Relaxed structures from a DFT study of interstitial H in C (Fd-3m)

They can include metastable forms and reference structures, such as a clean host or a free molecule. Learned potentials proposed many of the starting structures, and made any amorphous part.

A periodic cell (C128H, charge +1), relaxed in r2SCAN:
129
Lattice="7.1195 -7.1195 0 7.1195 0 7.1195 0 -7.1195 7.1195" pbc="T T T"
C 3.114 -2.225 1.341
C 6.584 -5.707 1.448
C 4.87 -3.982 1.351
C 1.352 -0.46 1.351
C 7.561 -8.461 2.23
C 5.768 -6.692 2.239
C 3.993 -4.893 2.233
C 2.221 -3.116 2.229
C 6.677 -7.57 3.122
C 4.887 -5.782 3.125
C 8.454 -5.788 3.126
C 3.111 -4.003 3.121
C 6.668 -3.992 3.136
C 1.336 -2.227 3.12
C 4.892 -2.22 3.124
C 3.116 -0.446 3.122
C 7.562 -10.237 4.007
C 5.783 -8.46 4.008
C 9.343 -8.456 4.01
C 4.006 -6.68 4.005
C 7.562 -6.678 4.012
C 2.224 -4.897 4.006
C 5.78 -4.895 4.016
C 4.001 -3.115 4.011
C 6.676 -9.347 4.898
C 4.898 -7.568 4.897
C 8.455 -7.567 4.9
C 3.125 -5.787 4.887
C 6.674 -5.787 4.901
C 10.234 -5.788 4.899
C 1.339 -4.004 4.895
C 4.893 -4.005 4.901
C 8.455 -4.008 4.899
C 3.115 -2.226 4.9
C 6.675 -2.231 4.895
C 4.895 -0.446 4.901
C 7.567 -12.018 5.775
C 5.78 -10.235 5.784
C 9.343 -10.236 5.789
C 4.008 -8.461 5.784
C 7.563 -8.457 5.788
C 11.123 -8.456 5.79
C 2.25 -6.692 5.761
C 5.784 -6.678 5.788
C 9.342 -6.677 5.789
C 4.006 -4.899 5.787
C 7.563 -4.898 5.789
C 5.784 -3.119 5.789
C 1.389 -5.797 6.632
C 6.672 -11.116 6.678
C 4.896 -9.346 6.678
C 8.455 -9.346 6.678
C 3.126 -7.572 6.673
C 6.675 -7.567 6.678
C 10.233 -7.567 6.678
C 4.897 -5.788 6.677
C 8.454 -5.788 6.679
C 12.007 -5.786 6.683
C 3.118 -4.007 6.676
C 6.675 -4.009 6.678
C 10.233 -4.007 6.678
C 4.894 -2.229 6.677
C 8.457 -2.235 6.675
C 6.676 -0.474 6.658
C 7.65 -13.908 7.488
H 7.163 -12.832 7.529
C 5.732 -11.976 7.577
C 9.352 -12.023 7.566
C 3.994 -10.227 7.567
C 7.561 -10.232 7.569
C 11.124 -10.238 7.568
C 2.233 -8.465 7.562
C 5.783 -8.455 7.568
C 9.342 -8.457 7.568
C 12.903 -8.464 7.569
C 4.008 -6.679 7.566
C 7.563 -6.677 7.568
C 11.118 -6.678 7.569
C 5.784 -4.898 7.568
C 9.341 -4.897 7.568
C 7.564 -3.121 7.567
C 8.451 -11.128 8.454
C 6.673 -9.343 8.46
C 10.233 -9.35 8.455
C 4.896 -7.567 8.459
C 8.454 -7.568 8.457
C 12.01 -7.571 8.453
C 3.12 -5.789 8.458
C 6.675 -5.787 8.457
C 10.231 -5.786 8.459
C 4.896 -4.009 8.457
C 8.454 -4.008 8.459
C 6.676 -2.232 8.457
C 11.125 -12.018 9.347
C 9.343 -10.241 9.346
C 12.903 -10.239 9.347
C 4.002 -8.453 9.349
C 7.563 -8.456 9.347
C 11.122 -8.461 9.346
C 5.784 -6.677 9.347
C 9.342 -6.678 9.347
C 7.563 -4.898 9.347
C 9.347 -13.791 9.351
C 7.56 -11.997 9.378
C 5.778 -10.225 9.355
C 10.235 -11.13 10.236
C 8.454 -9.349 10.234
C 12.015 -9.349 10.236
C 6.675 -7.567 10.236
C 10.236 -7.569 10.234
C 4.896 -5.788 10.237
C 8.455 -5.788 10.236
C 6.675 -4.008 10.237
C 11.124 -13.794 11.13
C 9.344 -12.016 11.129
C 12.903 -12.017 11.126
C 7.563 -10.234 11.131
C 11.123 -10.24 11.125
C 5.784 -8.454 11.13
C 9.346 -8.463 11.12
C 7.565 -6.68 11.123
C 12.014 -11.129 12.016
C 10.237 -9.35 12.014
C 8.46 -7.574 12.005
C 6.677 -5.789 12.012
C 12.907 -13.793 12.908
C 11.121 -12.015 12.907
C 9.345 -10.24 12.905
C 7.57 -8.473 12.892

A periodic cell (C128H, charge -1), relaxed in r2SCAN:
129
Lattice="7.1195 -7.1195 0 7.1195 0 7.1195 0 -7.1195 7.1195" pbc="T T T"
C 4.89 -4.002 1.307
C 3.114 -2.225 1.326
C 1.363 -0.476 1.307
C 6.872 -5.981 1.529
C 7.558 -8.474 2.219
H 7.508 -6.61 2.157
C 4.003 -4.89 2.214
C 2.222 -3.114 2.22
C 5.741 -6.703 2.251
C 6.643 -7.597 3.145
C 4.885 -5.782 3.108
C 8.484 -5.757 3.145
C 3.113 -4.004 3.107
C 6.673 -3.994 3.109
C 1.331 -2.229 3.11
C 4.893 -2.224 3.107
C 3.119 -0.443 3.111
C 7.558 -10.234 4.003
C 5.773 -8.468 4.016
C 9.338 -8.451 3.999
C 3.999 -6.67 4.002
C 7.558 -6.671 4.022
C 2.22 -4.892 4.001
C 5.781 -4.892 3.999
C 3.999 -3.112 3.998
C 6.667 -9.346 4.894
C 4.889 -7.565 4.894
C 8.451 -7.562 4.897
C 3.112 -5.784 4.89
C 6.671 -5.781 4.898
C 10.234 -5.778 4.893
C 1.328 -4.005 4.893
C 4.892 -4.003 4.889
C 8.454 -4 4.894
C 3.111 -2.222 4.89
C 6.673 -2.222 4.891
C 4.893 -0.439 4.893
C 7.552 -12.011 5.785
C 5.786 -10.227 5.775
C 9.336 -10.233 5.781
C 4.001 -8.45 5.781
C 7.559 -8.455 5.782
C 11.119 -8.45 5.781
C 2.224 -6.671 5.778
C 5.779 -6.673 5.783
C 9.342 -6.672 5.782
C 4 -4.893 5.78
C 7.56 -4.891 5.783
C 5.78 -3.113 5.78
C 6.648 -11.124 6.673
C 4.891 -9.342 6.67
C 8.447 -9.344 6.674
C 3.115 -7.566 6.668
C 6.671 -7.564 6.672
C 10.233 -7.559 6.672
C 1.331 -5.785 6.664
C 4.892 -5.783 6.671
C 8.453 -5.782 6.672
C 12.01 -5.759 6.67
C 3.11 -4.003 6.671
C 6.673 -4.002 6.67
C 10.23 -4.002 6.67
C 4.892 -2.222 6.67
C 8.454 -2.226 6.668
C 6.673 -0.442 6.662
C 7.591 -13.825 7.52
C 5.708 -11.945 7.494
C 9.338 -12.013 7.562
C 3.992 -10.224 7.566
C 7.552 -10.236 7.56
C 11.119 -10.232 7.56
C 2.238 -8.472 7.554
C 5.779 -8.453 7.56
C 9.339 -8.452 7.56
C 12.9 -8.451 7.56
C 4.002 -6.673 7.559
C 7.56 -6.672 7.56
C 11.123 -6.666 7.558
C 5.78 -4.893 7.56
C 9.34 -4.892 7.56
C 7.56 -3.115 7.559
C 6.67 -9.345 8.449
C 12.005 -7.559 8.45
C 10.234 -5.781 8.449
C 8.452 -4.004 8.45
C 6.671 -2.23 8.449
C 8.45 -11.116 8.453
C 10.232 -9.342 8.452
C 4.893 -7.563 8.45
C 8.452 -7.562 8.451
C 3.119 -5.782 8.45
C 6.672 -5.782 8.451
C 4.892 -4.003 8.451
C 9.36 -13.791 9.34
C 11.121 -12.01 9.341
C 5.778 -10.236 9.333
C 9.342 -10.229 9.338
C 12.897 -10.234 9.341
C 4.001 -8.454 9.339
C 7.559 -8.453 9.339
C 11.117 -8.453 9.338
C 5.78 -6.673 9.341
C 9.34 -6.671 9.339
C 7.56 -4.893 9.341
C 7.592 -11.973 9.374
C 10.234 -11.119 10.233
C 8.451 -9.341 10.23
C 12.008 -9.345 10.232
C 6.672 -7.562 10.23
C 10.231 -7.562 10.23
C 4.893 -5.782 10.231
C 8.452 -5.783 10.231
C 6.67 -4.004 10.231
C 11.121 -13.791 11.122
C 9.357 -12.004 11.139
C 12.899 -12.012 11.12
C 7.557 -10.229 11.122
C 11.12 -10.232 11.118
C 5.779 -8.452 11.12
C 9.339 -8.451 11.119
C 7.559 -6.672 11.12
C 12.011 -11.121 12.009
C 10.231 -9.341 12.009
C 8.452 -7.562 12.009
C 6.67 -5.781 12.013
C 12.898 -13.785 12.903
C 11.113 -12.017 12.893
C 9.338 -10.232 12.9
C 7.558 -8.454 12.897

A periodic cell (C128H, atomic moments summing to 0.7 μB), relaxed in r2SCAN:
129
Lattice="7.1195 -7.1195 0 7.1195 0 7.1195 0 -7.1195 7.1195" pbc="T T T"
C 4.859 -3.967 1.341
C 3.125 -2.233 1.332
C 1.381 -0.491 1.304
C 6.469 -5.575 1.543
C 7.564 -8.449 2.21
C 3.985 -4.883 2.235
C 2.22 -3.112 2.225
C 5.738 -6.643 2.271
C 6.674 -7.549 3.109
C 8.441 -5.783 3.109
C 3.104 -3.997 3.121
C 1.332 -2.22 3.113
C 4.888 -2.212 3.122
C 3.111 -0.44 3.112
C 4.86 -5.776 3.15
C 6.668 -3.967 3.151
C 7.562 -10.234 4.005
C 5.787 -8.451 4
C 9.34 -8.45 4.004
C 3.995 -6.671 4.013
C 7.56 -6.67 4.004
C 2.22 -4.894 4.006
C 5.772 -4.882 4.024
C 3.998 -3.108 4.01
C 6.677 -9.343 4.894
C 4.9 -7.564 4.892
C 8.453 -7.561 4.894
C 3.125 -5.785 4.886
C 6.672 -5.78 4.898
C 10.235 -5.785 4.894
C 1.332 -4.006 4.899
C 4.888 -3.997 4.906
C 8.456 -4.007 4.892
C 3.112 -2.22 4.898
C 6.678 -2.233 4.885
C 4.898 -0.44 4.899
C 2.26 -6.681 5.748
C 7.564 -12.027 5.789
C 5.787 -10.238 5.786
C 9.34 -10.234 5.787
C 4.015 -8.46 5.778
C 7.563 -8.453 5.785
C 11.124 -8.45 5.788
C 5.785 -6.673 5.785
C 9.343 -6.673 5.784
C 4.001 -4.894 5.788
C 7.564 -4.894 5.785
C 5.784 -3.111 5.787
C 1.382 -5.814 6.627
C 6.707 -0.493 6.626
C 6.674 -11.128 6.688
C 4.899 -9.345 6.674
C 8.453 -9.344 6.676
C 3.135 -7.574 6.663
C 6.676 -7.563 6.675
C 10.236 -7.561 6.676
C 4.896 -5.784 6.675
C 8.455 -5.784 6.674
C 12.021 -5.783 6.689
C 3.111 -4.006 6.678
C 6.676 -4.004 6.674
C 10.237 -4.007 6.674
C 4.897 -2.22 6.678
C 8.467 -2.244 6.663
C 0.65 -6.883 7.356
C 5.737 -11.966 7.595
C 9.337 -12.028 7.563
C 3.995 -10.224 7.566
C 7.56 -10.233 7.567
C 11.123 -10.233 7.565
C 2.26 -8.49 7.557
C 5.784 -8.452 7.565
C 9.343 -8.453 7.564
C 12.917 -8.448 7.563
C 4.008 -6.676 7.561
C 7.564 -6.673 7.565
C 11.124 -6.67 7.567
C 5.784 -4.894 7.564
C 9.342 -4.895 7.564
C 7.567 -3.118 7.561
H 7.12 -13.342 8.004
C 8.441 -11.129 8.455
C 6.672 -9.34 8.457
C 10.235 -9.343 8.453
C 4.896 -7.563 8.454
C 8.455 -7.564 8.454
C 12.021 -7.548 8.455
C 3.115 -5.787 8.451
C 6.675 -5.785 8.454
C 10.231 -5.781 8.457
C 4.896 -4.004 8.454
C 8.454 -4.005 8.454
C 6.679 -2.224 8.45
C 9.337 -13.794 9.329
C 11.123 -12.015 9.341
C 9.341 -10.238 9.34
C 12.905 -10.233 9.342
C 7.563 -8.453 9.344
C 11.128 -8.451 9.34
C 4.001 -8.45 9.344
C 5.784 -6.674 9.345
C 9.343 -6.674 9.343
C 7.563 -4.895 9.343
C 7.532 -11.965 9.392
C 5.772 -10.213 9.356
C 10.234 -11.127 10.23
C 8.456 -9.346 10.23
C 12.018 -9.343 10.231
C 6.676 -7.563 10.234
C 10.238 -7.564 10.23
C 4.896 -5.783 10.234
C 8.454 -5.784 10.233
C 6.676 -4.005 10.233
C 11.123 -13.792 11.124
C 9.341 -12.017 11.119
C 12.905 -12.015 11.124
C 7.56 -10.224 11.133
C 11.127 -10.237 11.12
C 9.35 -8.46 11.112
C 5.783 -8.45 11.126
C 7.566 -6.677 11.12
C 12.018 -11.126 12.014
C 10.241 -9.349 12.008
C 8.466 -7.575 11.994
C 6.679 -5.787 12.014
C 12.918 -13.794 12.909
C 11.128 -12.017 12.906
C 9.351 -10.245 12.896
C 7.571 -8.49 12.867

A periodic cell (C128H, charge -1), relaxed in r2SCAN:
129
Lattice="7.1195 -7.1195 0 7.1195 0 7.1195 0 -7.1195 7.1195" pbc="T T T"
C 4.859 -3.968 1.336
C 3.127 -2.234 1.33
C 1.38 -0.492 1.29
C 6.458 -5.554 1.561
C 7.565 -8.444 2.208
C 3.985 -4.883 2.234
C 2.221 -3.111 2.224
C 5.74 -6.629 2.271
C 6.674 -7.546 3.104
C 4.86 -5.782 3.149
C 8.439 -5.78 3.104
C 3.104 -3.998 3.12
C 1.331 -2.219 3.11
C 4.889 -2.211 3.121
C 3.109 -0.439 3.11
C 6.672 -3.966 3.151
C 7.563 -10.234 4.005
C 9.339 -8.45 4.002
C 5.789 -8.449 3.998
C 3.993 -6.669 4.014
C 7.56 -6.668 4
C 2.221 -4.894 4.007
C 5.772 -4.882 4.023
C 3.998 -3.108 4.01
C 6.676 -9.343 4.894
C 4.899 -7.563 4.891
C 8.452 -7.56 4.892
C 3.127 -5.787 4.884
C 6.672 -5.779 4.897
C 10.235 -5.784 4.894
C 1.331 -4.009 4.901
C 4.889 -3.998 4.906
C 8.455 -4.006 4.891
C 3.112 -2.22 4.897
C 6.681 -2.236 4.882
C 4.9 -0.44 4.9
C 2.26 -6.675 5.749
C 7.565 -12.03 5.795
C 5.788 -10.239 5.788
C 9.34 -10.235 5.787
C 4.015 -8.459 5.779
C 7.563 -8.453 5.784
C 11.125 -8.451 5.787
C 5.785 -6.673 5.785
C 9.344 -6.674 5.784
C 4.001 -4.894 5.787
C 7.563 -4.894 5.784
C 5.784 -3.111 5.786
C 1.38 -5.829 6.627
C 6.719 -0.493 6.627
C 6.673 -11.133 6.691
C 4.899 -9.346 6.674
C 8.453 -9.345 6.677
C 3.134 -7.574 6.664
C 6.675 -7.563 6.675
C 10.237 -7.561 6.677
C 4.896 -5.784 6.675
C 8.455 -5.784 6.673
C 12.027 -5.782 6.692
C 3.109 -4.008 6.679
C 6.676 -4.004 6.674
C 10.238 -4.006 6.675
C 4.899 -2.219 6.678
C 8.467 -2.243 6.662
C 0.662 -6.904 7.337
C 5.739 -11.965 7.608
C 9.331 -12.031 7.563
C 3.993 -10.223 7.569
C 7.56 -10.237 7.569
C 11.123 -10.234 7.564
C 2.26 -8.489 7.563
C 5.784 -8.453 7.565
C 9.344 -8.453 7.564
C 12.919 -8.444 7.561
C 4.007 -6.677 7.561
C 7.564 -6.673 7.564
C 11.128 -6.67 7.568
C 5.784 -4.894 7.564
C 9.343 -4.895 7.564
C 7.567 -3.118 7.559
H 7.118 -13.346 8.008
C 6.68 -2.221 8.449
C 8.439 -11.133 8.457
C 6.672 -9.34 8.458
C 10.236 -9.343 8.454
C 4.895 -7.562 8.454
C 8.455 -7.565 8.454
C 12.028 -7.546 8.455
C 3.111 -5.787 8.45
C 6.674 -5.784 8.454
C 10.232 -5.78 8.457
C 4.896 -4.004 8.454
C 8.454 -4.004 8.453
C 9.331 -13.795 9.326
C 11.121 -12.016 9.341
C 9.34 -10.238 9.34
C 12.906 -10.232 9.341
C 4.001 -8.45 9.343
C 7.562 -8.454 9.343
C 11.131 -8.449 9.339
C 5.783 -6.674 9.345
C 9.343 -6.673 9.343
C 7.564 -4.895 9.343
C 7.52 -11.964 9.392
C 5.772 -10.214 9.356
C 10.233 -11.126 10.231
C 8.455 -9.346 10.231
C 12.019 -9.341 10.23
C 6.676 -7.563 10.235
C 10.238 -7.563 10.231
C 4.895 -5.783 10.234
C 8.455 -5.785 10.234
C 6.676 -4.004 10.233
C 11.123 -13.793 11.124
C 9.339 -12.017 11.118
C 12.906 -12.016 11.126
C 7.558 -10.221 11.135
C 11.127 -10.237 11.12
C 5.784 -8.451 11.127
C 9.349 -8.459 11.112
C 7.567 -6.678 11.121
C 12.019 -11.126 12.016
C 10.241 -9.348 12.008
C 8.466 -7.575 11.995
C 6.679 -5.789 12.018
C 12.92 -13.796 12.914
C 11.13 -12.018 12.908
C 9.35 -10.245 12.897
C 7.567 -8.491 12.866

A periodic cell (C128H, charge +1), relaxed in r2SCAN:
129
Lattice="7.1195 -7.1195 0 7.1195 0 7.1195 0 -7.1195 7.1195" pbc="T T T"
C 6.674 -5.774 1.331
C 4.903 -3.997 1.337
C 1.334 -0.44 1.338
C 3.147 -2.225 1.365
C 7.562 -8.443 2.226
C 5.783 -6.663 2.222
C 4.006 -4.884 2.225
C 2.23 -3.107 2.236
C 6.673 -7.552 3.113
C 4.895 -5.773 3.113
C 8.452 -5.773 3.112
C 3.119 -3.995 3.119
C 6.676 -3.994 3.113
C 1.336 -2.213 3.117
C 4.896 -2.213 3.114
C 3.112 -0.432 3.113
C 7.561 -10.22 4.002
C 5.782 -8.441 4.003
C 9.34 -8.44 4.004
C 4.003 -6.663 4.003
C 7.561 -6.663 4.002
C 2.222 -4.879 4.004
C 5.784 -4.883 4.003
C 4.005 -3.103 4.006
C 6.673 -9.331 4.893
C 4.894 -7.551 4.893
C 8.453 -7.55 4.893
C 3.115 -5.771 4.89
C 6.674 -5.773 4.892
C 10.232 -5.769 4.891
C 1.333 -3.988 4.893
C 4.896 -3.993 4.893
C 8.452 -3.997 4.895
C 3.112 -2.211 4.891
C 6.658 -2.217 4.875
C 4.882 -0.425 4.887
C 7.558 -11.996 5.778
C 5.78 -10.219 5.782
C 9.342 -10.22 5.782
C 4.004 -8.444 5.783
C 7.561 -8.441 5.781
C 11.116 -8.439 5.779
C 2.215 -6.654 5.777
C 5.781 -6.661 5.782
C 9.341 -6.66 5.781
C 4.001 -4.881 5.782
C 7.562 -4.885 5.783
C 5.779 -3.1 5.786
C 6.675 -11.107 6.67
C 4.897 -9.332 6.675
C 8.453 -9.331 6.67
C 3.12 -7.558 6.673
C 6.674 -7.551 6.67
C 10.232 -7.549 6.67
C 1.331 -5.767 6.668
C 4.892 -5.771 6.67
C 8.454 -5.774 6.673
C 12.007 -5.765 6.672
C 3.113 -3.99 6.671
C 6.674 -3.994 6.67
C 10.255 -4.013 6.681
C 4.888 -2.209 6.67
C 6.637 -0.402 6.662
C 8.569 -2.353 6.795
C 7.564 -13.781 7.554
C 5.787 -12.001 7.56
C 9.34 -11.999 7.56
C 4.017 -10.23 7.57
C 7.562 -10.22 7.561
C 11.119 -10.22 7.561
C 2.271 -8.459 7.618
C 5.785 -8.44 7.56
C 9.341 -8.44 7.558
C 12.894 -8.44 7.557
C 4 -6.659 7.562
C 7.56 -6.661 7.561
C 11.119 -6.661 7.561
C 5.779 -4.88 7.561
C 9.346 -4.891 7.566
C 7.556 -3.115 7.579
C 10.232 -9.328 8.449
C 4.893 -7.551 8.448
C 8.453 -7.551 8.448
C 6.672 -5.768 8.447
C 4.891 -3.989 8.45
C 8.453 -11.11 8.451
C 6.674 -9.331 8.451
C 12.011 -7.549 8.451
C 3.11 -5.769 8.45
C 10.236 -5.775 8.455
C 8.462 -4.005 8.467
C 6.673 -2.204 8.452
C 9.341 -13.781 9.342
C 7.564 -12.002 9.34
C 11.118 -11.999 9.339
C 5.787 -10.222 9.344
C 9.342 -10.22 9.338
C 12.897 -10.217 9.338
C 7.56 -8.438 9.337
C 11.12 -8.441 9.341
C 5.775 -6.655 9.332
C 9.339 -6.66 9.339
C 7.558 -4.879 9.34
C 4.014 -8.44 9.353
C 10.231 -11.108 10.23
C 8.452 -9.33 10.225
C 12.012 -9.327 10.231
C 6.664 -7.543 10.216
C 10.232 -7.548 10.229
C 4.889 -5.767 10.228
C 8.454 -5.758 10.221
C 6.671 -3.984 10.228
C 11.115 -13.777 11.117
C 9.341 -12.001 11.119
C 12.895 -11.99 11.115
C 7.567 -10.219 11.12
C 11.117 -10.217 11.12
C 5.768 -8.432 11.108
C 9.332 -8.438 11.113
C 7.545 -6.629 11.087
C 12.01 -11.106 12.009
C 10.228 -9.326 12.016
C 8.435 -7.502 11.955
C 6.663 -5.755 12.001
C 7.424 -8.32 12.777
C 12.876 -13.756 12.891
C 11.126 -12.003 12.9
C 9.366 -10.254 12.909
H 8.397 -8.467 13.369

A periodic cell (C128H, charge +1), relaxed in r2SCAN:
129
Lattice="7.1195 -7.1195 0 7.1195 0 7.1195 0 -7.1195 7.1195" pbc="T T T"
C 6.682 -5.777 1.309
C 4.894 -3.988 1.313
C 3.103 -2.227 1.335
C 1.32 -0.446 1.333
C 7.546 -8.455 2.22
C 5.792 -6.671 2.191
C 3.988 -4.873 2.199
C 2.211 -3.116 2.223
C 4.997 -5.664 2.962
C 6.659 -7.56 3.114
C 8.445 -5.782 3.106
C 3.105 -4.005 3.115
C 6.697 -3.972 3.094
C 1.322 -2.225 3.111
C 4.884 -2.22 3.107
C 3.103 -0.444 3.108
C 7.551 -10.236 3.998
C 5.765 -8.462 4
C 9.331 -8.454 3.998
C 7.553 -6.672 3.995
H 4.737 -6.078 3.987
C 2.206 -4.901 4
C 5.826 -4.836 3.981
C 3.992 -3.111 3.997
C 3.857 -6.804 4.122
C 6.663 -9.348 4.89
C 4.871 -7.616 4.933
C 8.446 -7.565 4.888
C 3.063 -5.796 4.924
C 6.67 -5.782 4.881
C 10.222 -5.785 4.889
C 1.323 -4.005 4.889
C 4.885 -3.998 4.88
C 8.444 -4.006 4.889
C 3.103 -2.224 4.888
C 6.661 -2.223 4.888
C 4.882 -0.443 4.887
C 7.551 -12.015 5.777
C 5.772 -10.238 5.779
C 9.332 -10.234 5.777
C 3.979 -8.485 5.81
C 7.552 -8.454 5.775
C 11.111 -8.452 5.776
C 2.186 -6.687 5.802
C 5.765 -6.676 5.784
C 9.33 -6.674 5.778
C 3.992 -4.901 5.78
C 7.55 -4.892 5.781
C 5.771 -3.114 5.778
C 6.669 -11.122 6.664
C 4.887 -9.354 6.679
C 8.445 -9.342 6.666
C 3.094 -7.573 6.686
C 6.666 -7.565 6.668
C 10.223 -7.563 6.666
C 1.318 -5.785 6.674
C 4.88 -5.787 6.673
C 8.442 -5.785 6.668
C 12.004 -5.784 6.665
C 3.105 -4.003 6.667
C 6.661 -4.005 6.67
C 10.223 -4.009 6.672
C 4.882 -2.224 6.666
C 8.44 -2.228 6.671
C 6.66 -0.445 6.668
C 5.777 -12.009 7.547
C 7.554 -13.795 7.555
C 9.333 -12.015 7.557
C 3.99 -10.233 7.559
C 7.556 -10.23 7.554
C 11.112 -10.233 7.558
C 2.206 -8.46 7.569
C 5.773 -8.451 7.56
C 9.333 -8.452 7.556
C 12.889 -8.455 7.555
C 3.989 -6.678 7.564
C 7.55 -6.674 7.559
C 11.111 -6.673 7.554
C 5.771 -4.895 7.559
C 9.328 -4.895 7.56
C 7.55 -3.115 7.561
C 8.452 -11.119 8.442
C 6.669 -9.337 8.445
C 10.223 -9.342 8.447
C 8.444 -7.564 8.448
C 12.001 -7.562 8.443
C 3.103 -5.785 8.449
C 6.663 -5.783 8.449
C 10.223 -5.786 8.443
C 4.882 -4.004 8.448
C 6.66 -2.224 8.448
C 4.885 -7.562 8.451
C 8.442 -4.004 8.451
C 9.331 -13.794 9.338
C 7.567 -12.007 9.329
C 11.11 -12.014 9.338
C 5.781 -10.218 9.332
C 9.335 -10.232 9.336
C 12.89 -10.235 9.338
C 3.992 -8.453 9.339
C 11.115 -8.455 9.338
C 7.553 -8.45 9.34
C 5.772 -6.671 9.339
C 9.327 -6.67 9.339
C 7.549 -4.893 9.339
C 10.222 -11.125 10.228
C 8.445 -9.343 10.228
C 12 -9.349 10.23
C 6.661 -7.563 10.228
C 10.204 -7.582 10.221
C 4.881 -5.784 10.228
C 8.438 -5.785 10.229
C 6.66 -4.005 10.229
C 11.109 -13.793 11.117
C 9.332 -12.016 11.118
C 12.889 -12.015 11.118
C 7.564 -10.222 11.119
C 11.109 -10.24 11.12
C 5.771 -8.452 11.117
C 9.318 -8.469 11.129
C 7.548 -6.677 11.119
C 12.002 -11.127 12.01
C 10.218 -9.359 12.017
C 8.43 -7.57 12.015
C 6.662 -5.784 12.006
C 12.891 -13.793 12.896
C 11.11 -12.016 12.898
C 9.328 -10.243 12.904
C 7.544 -8.46 12.902

A periodic cell (C128H, charge +1), relaxed in r2SCAN:
129
Lattice="7.1195 -7.1195 0 7.1195 0 7.1195 0 -7.1195 7.1195" pbc="T T T"
C 1.477 -0.309 1.199
C 6.673 -5.785 1.34
C 4.884 -4.009 1.346
C 3.105 -2.23 1.349
H 7.66 -7.669 1.784
C 5.769 -6.689 2.233
C 3.996 -4.901 2.235
C 2.214 -3.12 2.231
C 7.411 -8.613 2.384
C 4.888 -5.79 3.124
C 8.442 -5.792 3.116
C 3.107 -4.009 3.123
C 6.668 -4.009 3.124
C 1.329 -2.249 3.149
C 4.887 -2.229 3.122
C 3.109 -0.45 3.12
C 6.615 -7.593 3.179
C 7.541 -10.256 4.035
C 5.738 -8.478 4.049
C 9.331 -8.455 4.017
C 3.994 -6.681 4.013
C 7.553 -6.691 4.019
C 2.216 -4.899 4.011
C 5.777 -4.899 4.012
C 3.997 -3.119 4.011
C 6.655 -9.357 4.923
C 4.875 -7.569 4.916
C 8.444 -7.573 4.909
C 3.113 -5.785 4.898
C 6.665 -5.791 4.903
C 10.221 -5.794 4.905
C 1.33 -4.01 4.904
C 4.888 -4.008 4.903
C 8.442 -4.012 4.905
C 3.109 -2.229 4.902
C 6.666 -2.229 4.904
C 4.887 -0.452 4.903
C 7.552 -12.006 5.783
C 5.766 -10.246 5.802
C 9.335 -10.234 5.792
C 3.991 -8.464 5.793
C 7.551 -8.463 5.8
C 11.115 -8.458 5.794
C 2.22 -6.672 5.779
C 5.775 -6.68 5.795
C 9.331 -6.683 5.797
C 3.998 -4.896 5.792
C 7.554 -4.902 5.796
C 5.776 -3.119 5.794
C 1.342 -5.755 6.648
C 6.664 -11.128 6.686
C 8.445 -9.35 6.687
C 4.882 -9.35 6.689
C 3.123 -7.56 6.666
C 6.665 -7.571 6.686
C 10.226 -7.571 6.685
C 4.891 -5.787 6.681
C 8.444 -5.791 6.686
C 12.004 -5.793 6.686
C 3.112 -4 6.679
C 6.664 -4.01 6.686
C 10.221 -4.013 6.686
C 4.889 -2.226 6.683
C 8.438 -2.228 6.686
C 6.675 -0.447 6.676
C 7.573 -13.747 7.515
C 5.771 -12.02 7.576
C 9.343 -12.002 7.565
C 3.991 -10.243 7.574
C 7.55 -10.238 7.574
C 11.115 -10.234 7.573
C 2.231 -8.462 7.551
C 5.773 -8.46 7.575
C 9.332 -8.458 7.574
C 12.895 -8.456 7.581
C 4.005 -6.673 7.571
C 7.554 -6.682 7.574
C 11.11 -6.68 7.576
C 5.774 -4.9 7.575
C 9.332 -4.902 7.576
C 7.552 -3.123 7.582
C 8.448 -11.124 8.461
C 6.664 -9.349 8.465
C 10.222 -9.349 8.462
C 4.888 -7.569 8.463
C 8.444 -7.57 8.465
C 12.001 -7.572 8.466
C 3.131 -5.763 8.454
C 6.666 -5.792 8.463
C 10.224 -5.79 8.466
C 4.879 -4.014 8.462
C 8.444 -4.014 8.466
C 6.631 -2.265 8.477
C 9.37 -13.766 9.343
C 7.555 -12.017 9.35
C 11.119 -12.013 9.356
C 12.866 -10.265 9.366
C 5.774 -10.24 9.354
C 9.332 -10.238 9.354
C 3.995 -8.459 9.353
C 7.553 -8.46 9.354
C 11.106 -8.463 9.357
C 5.775 -6.679 9.353
C 9.333 -6.68 9.354
C 7.551 -4.903 9.355
C 10.218 -11.133 10.244
C 8.443 -9.349 10.244
C 6.664 -7.57 10.243
C 10.223 -7.57 10.245
C 4.884 -5.793 10.244
C 8.446 -5.79 10.242
C 11.985 -9.359 10.253
C 6.658 -4.022 10.25
C 11.112 -13.8 11.134
C 9.33 -12.025 11.135
C 12.888 -12.026 11.137
C 7.554 -10.239 11.134
C 11.102 -10.248 11.139
C 5.775 -8.461 11.132
C 9.331 -8.46 11.133
C 7.553 -6.679 11.13
C 11.999 -11.135 12.027
C 10.218 -9.352 12.025
C 8.445 -7.567 12.018
C 6.665 -5.79 12.021
C 12.892 -13.798 12.912
C 11.109 -12.023 12.916
C 9.329 -10.241 12.916
C 7.554 -8.458 12.91
